Relaxed structures: Ti2CO

The outermost plane of Ti on both faces of a (110) film of Ti2CO was replaced by V, Mn or Ni. The film has 20 atoms in its cell. They relaxed, at the in-plane lattice that an earlier step gave it.

A (110) film of Ti2CO, about 8 Å thick, relaxed in PBEsol:
20
Lattice="5.2633 0.0005 0 -1.8426 4.9303 0 0 0 19.0008" pbc="T T F"
C 2.632 0 6.475
O -0.921 2.465 6.606
Ti 0.919 1.241 6.685
Ti 2.502 3.689 6.685
Ti 3.553 1.193 7.903
Ti -0.133 3.738 7.903
C 0 0 7.958
O 1.71 2.465 8.031
O 2.632 0 9.5
Ti 0.769 1.292 9.5
C -0.921 2.465 9.5
Ti 2.651 3.638 9.5
O 0 0 10.97
C 1.71 2.465 11.043
Ti 3.426 1.281 11.098
Ti -0.005 3.65 11.098
Ti 0.869 1.17 12.316
Ti 2.551 3.761 12.316
O -0.921 2.465 12.394
C 2.632 0 12.525

A (110) film of Ti2CO, about 8 Å thick, relaxed in r2SCAN:
20
Lattice="5.2633 0.0005 0 -1.8426 4.9303 0 0 0 19.0008" pbc="T T F"
C 2.632 0 6.441
Ti 0.934 1.245 6.646
O -0.921 2.465 6.594
Ti 2.486 3.685 6.646
C 0 0 7.928
Ti 3.56 1.188 7.885
Ti -0.139 3.742 7.885
O 1.71 2.465 8.023
O 2.632 0 9.5
Ti 0.765 1.295 9.5
C -0.921 2.465 9.5
Ti 2.656 3.636 9.5
O 0 0 10.978
Ti 3.419 1.286 11.116
C 1.71 2.465 11.073
Ti 0.001 3.645 11.116
Ti 0.871 1.154 12.354
O -0.921 2.465 12.407
Ti 2.55 3.777 12.354
C 2.632 0 12.56

A (110) film of Ti2CO, about 8 Å thick, with V for the outermost Ti, spin-polarized, relaxed in PBEsol:
20
Lattice="5.2633 0.0005 0 -1.8426 4.9303 0 0 0 19.0505" pbc="T T F"
C 2.632 0 6.484
O -0.921 2.465 6.685
V 1.053 1.127 6.769
V 2.368 3.804 6.769
Ti 3.543 1.229 7.913
Ti -0.122 3.702 7.913
C 0 0 7.983
O 1.71 2.465 8.041
O 2.632 0 9.525
Ti 0.767 1.294 9.525
C -0.921 2.465 9.525
Ti 2.654 3.637 9.525
O 0 0 11.009
Ti 3.463 1.284 11.138
C 1.71 2.465 11.068
Ti -0.043 3.647 11.138
V 1.024 1.084 12.282
V 2.397 3.846 12.282
O -0.921 2.465 12.365
C 2.632 0 12.566

A (110) film of Ti2CO, about 8 Å thick, with V for the outermost Ti, spin-polarized, relaxed in r2SCAN (doubtful):
20
Lattice="5.2633 0.0005 0 -1.8426 4.9303 0 0 0 19.0505" pbc="T T F"
C 2.632 0 6.476
V 1.004 1.088 6.656
O -0.921 2.465 6.688
V 2.417 3.843 6.656
Ti 3.571 1.222 7.916
Ti -0.15 3.709 7.916
C 0 0 7.996
O 1.71 2.465 8.011
O 2.632 0 9.525
Ti 0.775 1.288 9.525
C -0.921 2.465 9.525
Ti 2.646 3.643 9.525
O 0 0 11.039
Ti 3.447 1.308 11.134
C 1.71 2.465 11.054
Ti -0.026 3.623 11.134
V 1.043 1.144 12.395
O -0.921 2.465 12.363
V 2.378 3.787 12.395
C 2.632 0 12.575

A (110) film of Ti2CO, about 8 Å thick, with Mn for the outermost Ti, spin-polarized, relaxed in PBEsol:
20
Lattice="5.2633 0.0005 0 -1.8426 4.9303 0 0 0 19.0505" pbc="T T F"
C 2.632 0 6.468
O -0.921 2.465 6.725
Mn 1.176 1.032 6.851
Mn 2.244 3.899 6.851
Ti 3.554 1.261 7.916
Ti -0.133 3.67 7.916
C 0 0 7.961
O 1.71 2.465 8.077
O 2.632 0 9.525
Ti 0.791 1.277 9.525
C -0.921 2.465 9.525
Ti 2.63 3.654 9.525
O 0 0 10.974
Ti 3.489 1.305 11.134
C 1.71 2.465 11.089
Ti -0.069 3.626 11.134
Mn 1.156 1.002 12.2
Mn 2.265 3.929 12.2
O -0.921 2.465 12.325
C 2.632 0 12.582

A (110) film of Ti2CO, about 8 Å thick, with Mn for the outermost Ti, spin-polarized, relaxed in r2SCAN (doubtful):
20
Lattice="5.2633 0.0005 0 -1.8426 4.9303 0 0 0 19.0505" pbc="T T F"
C 2.632 0 6.539
Mn 0.91 1.166 6.507
Mn 2.511 3.765 6.507
O -0.921 2.465 6.648
Ti 3.567 1.165 7.872
Ti -0.146 3.765 7.872
C 0 0 8.001
O 1.71 2.465 8.109
O 2.632 0 9.525
Ti 0.756 1.302 9.525
C -0.921 2.465 9.525
Ti 2.665 3.629 9.525
O 0 0 10.941
C 1.71 2.465 11.049
Ti 3.396 1.284 11.178
Ti 0.025 3.647 11.178
O -0.921 2.465 12.402
C 2.632 0 12.512
Mn 0.937 1.205 12.544
Mn 2.484 3.726 12.544

A (110) film of Ti2CO, about 8 Å thick, with Ni for the outermost Ti, relaxed in PBEsol:
20
Lattice="5.2633 0.0005 0 -1.8426 4.9303 0 0 0 19.0505" pbc="T T F"
C 2.632 0 6.391
O -0.921 2.465 6.708
Ni 1.14 0.854 6.798
Ni 2.28 4.077 6.798
Ti 3.534 1.287 7.883
Ti -0.113 3.643 7.883
C 0 0 8.023
O 1.71 2.465 8.196
O 2.632 0 9.525
Ti 0.792 1.276 9.525
C -0.921 2.465 9.525
Ti 2.629 3.654 9.525
O 0 0 10.855
C 1.71 2.465 11.028
Ti 3.521 1.296 11.167
Ti -0.101 3.635 11.167
Ni 1.31 1.098 12.252
O -0.921 2.465 12.342
Ni 2.111 3.833 12.252
C 2.632 0 12.659

A (110) film of Ti2CO, about 8 Å thick, with Ni for the outermost Ti, relaxed in r2SCAN:
20
Lattice="5.2633 0.0005 0 -1.8426 4.9303 0 0 0 19.0505" pbc="T T F"
C 2.632 0 6.383
Ni 1.043 0.752 6.625
Ni 2.378 4.179 6.625
O -0.921 2.465 6.7
Ti 3.507 1.279 7.854
Ti -0.086 3.652 7.854
C 0 0 7.998
O 1.71 2.465 8.227
O 2.632 0 9.525
Ti 0.775 1.288 9.525
C -0.921 2.465 9.525
Ti 2.646 3.642 9.525
O 0 0 10.823
C 1.71 2.465 11.052
Ti 3.523 1.268 11.196
Ti -0.102 3.663 11.196
Ni 1.371 1.225 12.425
O -0.921 2.465 12.351
Ni 2.049 3.706 12.425
C 2.632 0 12.667
